W2Ru3Ag3 (P-6m2)

W2Ru3Ag3 was derived from W2Ru3Rh3 (P-6m2; itself made from WRu3 by substitution) by replacing Rh by Ag.

How was it computed?
Structure relaxed by PBEsol in a DFT program. Relaxed separately: the machine-learned potential MACE-MPA-0 and r2SCAN.

Computing times, on virtual CPUs of a shared Intel Xeon (Granite Rapids) server
Method | k-points | One run
PBEsol | 8×8×9 | 2.1 min on 1 CPU
r2SCAN | 8×8×9 | 62 s on 1 CPU
MACE-MPA-0 | n/a | under 1 s on 1 CPU
One run is the wall time to compute the 8-atom cell from scratch, at fixed geometry with those k-points, plus any analysis of its bands, orbitals and charges, which differs between methods.

The density of states is a broadened average over interpolated bands, and can be 20% or more from the value at the Fermi level itself.

What does the calculation predict?
Property | Method and value
Formation energy (eV/atom) | PBEsol gives 0.464, MACE-MPA-0 gives 0.503, r2SCAN gives 0.529
Volume per atom (Å³) | PBEsol gives 14.85, MACE-MPA-0 gives 15.41, r2SCAN gives 15.10
Bulk modulus (GPa) | PBEsol gives 255, MACE-MPA-0 gives 230, r2SCAN gives 245
Density of states at E_F (states/eV per atom) | PBEsol gives 0.86, r2SCAN gives 0.80
Shear modulus (GPa) | PBEsol gives 99, MACE-MPA-0 gives 67, r2SCAN gives 94
Debye temperature from elasticity (K) | PBEsol gives 362, MACE-MPA-0 gives 301, r2SCAN gives 354

It has no band gap in PBEsol, and the states at the Fermi level are mainly Ru d and W d.

What is known of its stability?
At 0 K, PBEsol finds it unstable, with imaginary vibration at the zone centre (down to 31i cm⁻¹). In PBEsol it is unstable against its elements.

Where are the atoms?
The crystal is hexagonal (P-6m2). Its primitive cell in fractional coordinates:
a, b, c = 5.553, 5.553, 4.449 Å; α, β, γ = 90°, 90°, 120°
Ru 0.4983 0.9967 0.5
Ru 0.0033 0.5017 0.5
Ru 0.4983 0.5017 0.5
Ag 0.8324 0.6648 0
Ag 0.3352 0.1676 0
Ag 0.8324 0.1676 0
W 0 0 0.5
W 0.3333 0.6667 0